Relaxed structures: Rb2NaAlF6

In Rb2NaAlF6, one Al atom in 4 was replaced by V, As or Pb. All runs used one cell of 40 atoms, in which the atoms and the lattice relaxed.

Rb2NaAlF6 (Fm-3m), relaxed in vdW-DF3-opt2 (Quantum ESPRESSO):
{"group": "Fm-3m", "cell": {"a": 8.294}, "sites": [["Al", "4b", 0, 0, 0.5], ["F", "24e", 0, 0, 0.2783], ["Na", "4a", 0, 0, 0], ["Rb", "8c", 0.25, 0.25, 0.25]]}

V substituting for Al in Rb2NaAlF6 (Fm-3m), 1 in 4, spin-polarized, relaxed in r2SCAN (VASP):
{"group": "Pm-3m", "cell": {"a": 8.303}, "sites": [["Al", "3d", 0, 0, 0.5], ["F", "6e", 0, 0, 0.2795], ["F", "6f", 0.2661, 0.5, 0.5], ["F", "12h", 0, 0.2196, 0.5], ["Na", "1a", 0, 0, 0], ["Na", "3c", 0, 0.5, 0.5], ["Rb", "8g", 0.2488, 0.2488, 0.2488], ["V", "1b", 0.5, 0.5, 0.5]]}

V substituting for Al in Rb2NaAlF6 (Fm-3m), 1 in 4, spin-polarized, relaxed in PBEsol (GPAW):
{"group": "Pm-3m", "cell": {"a": 8.338}, "sites": [["Al", "3d", 0, 0, 0.5], ["F", "6e", 0, 0, 0.2788], ["F", "6f", 0.2671, 0.5, 0.5], ["F", "12h", 0, 0.2204, 0.5], ["Na", "1a", 0, 0, 0], ["Na", "3c", 0, 0.5, 0.5], ["Rb", "8g", 0.2489, 0.2489, 0.2489], ["V", "1b", 0.5, 0.5, 0.5]]}

As substituting for Al in Rb2NaAlF6 (Fm-3m), 1 in 4, relaxed in r2SCAN (VASP):
{"group": "Pm-3m", "cell": {"a": 8.361}, "sites": [["Al", "3d", 0, 0, 0.5], ["As", "1b", 0.5, 0.5, 0.5], ["F", "6e", 0, 0, 0.2801], ["F", "6f", 0.2566, 0.5, 0.5], ["F", "12h", 0, 0.2182, 0.5], ["Na", "1a", 0, 0, 0], ["Na", "3c", 0, 0.5, 0.5], ["Rb", "8g", 0.2473, 0.2473, 0.2473]]}

As substituting for Al in Rb2NaAlF6 (Fm-3m), 1 in 4, relaxed in PBEsol (GPAW):
{"group": "Pm-3m", "cell": {"a": 8.399}, "sites": [["Al", "3d", 0, 0, 0.5], ["As", "1b", 0.5, 0.5, 0.5], ["F", "6e", 0, 0, 0.2794], ["F", "6f", 0.2576, 0.5, 0.5], ["F", "12h", 0, 0.2188, 0.5], ["Na", "1a", 0, 0, 0], ["Na", "3c", 0, 0.5, 0.5], ["Rb", "8g", 0.2472, 0.2472, 0.2472]]}

As substituting for Al in Rb2NaAlF6 (Fm-3m), 1 in 4, relaxed in vdW-DF3-opt2 (Quantum ESPRESSO):
{"group": "Pm-3m", "cell": {"a": 8.395}, "sites": [["Al", "3d", 0, 0, 0.5], ["As", "1b", 0.5, 0.5, 0.5], ["F", "6e", 0, 0, 0.2791], ["F", "6f", 0.2566, 0.5, 0.5], ["F", "12h", 0, 0.219, 0.5], ["Na", "1a", 0, 0, 0], ["Na", "3c", 0, 0.5, 0.5], ["Rb", "8g", 0.2473, 0.2473, 0.2473]]}

Pb substituting for Al in Rb2NaAlF6 (Fm-3m), 1 in 4, spin-polarized, relaxed in r2SCAN (VASP):
40
Lattice="8.4676 -0.0003 0.0007 -0.0003 8.4677 0.0013 0.0006 0.0013 8.4728" pbc="T T T"
F 1.821 4.238 0.008
F 4.233 6.646 0.009
F 4.231 0.013 1.821
F 8.454 4.236 1.822
Rb 2.072 2.073 2.068
Rb 6.394 2.075 2.071
F 4.261 4.21 2.051
Rb 2.068 6.395 2.07
Rb 6.39 6.397 2.073
F 8.466 0.001 2.38
F 1.822 0.037 4.234
Na 4.232 0.003 4.233
Al 8.466 0.002 4.234
F 8.431 1.826 4.233
F 2.05 4.138 4.206
Pb 4.232 4.236 4.234
Na 8.465 4.236 4.234
F 4.133 6.418 4.207
F 0.032 6.647 4.235
F 6.641 8.436 4.234
F 4.33 2.055 4.261
F 6.413 4.335 4.262
F 8.465 0.004 6.087
Rb 2.073 2.076 6.395
Rb 6.395 2.078 6.397
F 4.203 4.263 6.417
Rb 2.069 6.398 6.397
Rb 6.391 6.4 6.399
F 0.009 4.237 6.646
F 4.233 8.46 6.647
F 2.379 0 8.468
Al 4.232 0.003 8.47
F 6.085 0.006 8.471
Na 8.466 0.003 8.47
F 4.23 1.827 8.459
F 0.001 2.384 8.47
Na 4.232 4.237 8.47
F 6.642 4.234 8.459
Al 8.466 4.237 8.471
F 8.463 6.09 8.47

Pb substituting for Al in Rb2NaAlF6 (Fm-3m), 1 in 4, spin-polarized, relaxed in PBEsol (GPAW):
40
Lattice="8.4771 0.0032 0.0117 0.0032 8.4765 -0.0092 0.0117 -0.0092 8.5532" pbc="T T T"
F 0.007 2.373 -0.003
F 6.642 4.236 0.023
F 4.246 6.646 0.027
F 4.237 0.035 1.841
F 0.019 4.244 1.83
Rb 2.058 6.413 2.046
Rb 2.057 2.069 2.071
Rb 6.405 2.073 2.086
F 4.182 4.119 2.092
Rb 6.408 6.425 2.063
F 8.479 8.474 2.402
F 6.403 4.591 4.21
F 3.892 6.396 4.183
Na 4.242 -0.001 4.279
Al 8.481 0.001 4.285
F 1.833 0.158 4.271
F 8.32 1.83 4.279
F 2.084 3.884 4.338
Pb 4.244 4.237 4.274
Na 8.482 4.239 4.28
F 0.167 6.645 4.269
F 6.654 8.316 4.277
F 4.595 2.078 4.365
F 0.008 0.001 6.146
Rb 2.08 2.05 6.485
Rb 6.429 2.062 6.503
F 4.305 4.355 6.456
Rb 2.082 6.401 6.463
Rb 6.43 6.406 6.478
F 8.469 4.231 6.718
F 4.25 8.44 6.708
F 4.241 1.829 8.521
F 1.846 4.238 8.526
F 2.384 8.462 8.545
Al 4.248 -0.006 8.556
F 6.115 0.004 8.557
Na 8.486 -0.004 8.561
Na 4.249 4.233 8.551
Al 8.488 4.234 8.557
F 8.48 6.101 8.551
